Relaxed structures: CdZnSn2O6

One point defect at a time was put into CdZnSn2O6: Zn-on-Cd antisite; Sn vacancy (site 2 of 2). The perfect cell has 40 atoms. Its lattice was held, and the atoms relaxed.

A neutral Sn vacancy (site 2 of 2) in CdZnSn2O6 (R3), 40-atom cell, spin-polarized, relaxed in PBE (VASP):
{"group": "R3", "cell": {"a": 10.957, "c": 14.702}, "sites": [["Cd", "3a", 0, 0, 0.3374], ["Cd", "9b", 0.1647, 0.335, 0.706], ["O", "9b", 0.0019, 0.6752, 0.576], ["O", "9b", 0.0149, 0.1796, 0.5802], ["O", "9b", 0.0234, 0.3538, 0.0927], ["O", "9b", 0.0484, 0.8283, 0.0729], ["O", "9b", 0.1549, 0.138, 0.7552], ["O", "9b", 0.1584, 0.6825, 0.0883], ["O", "9b", 0.1678, 0.4933, 0.916], ["O", "9b", 0.1757, 0.4882, 0.5811], ["Sn", "3a", 0, 0, 0.849], ["Sn", "9b", 0.0016, 0.5073, 0.1563], ["Sn", "9b", 0.0048, 0.4936, 0.8523], ["Zn", "3a", 0, 0, 0.6329], ["Zn", "9b", 0.0063, 0.5023, 0.632]]}
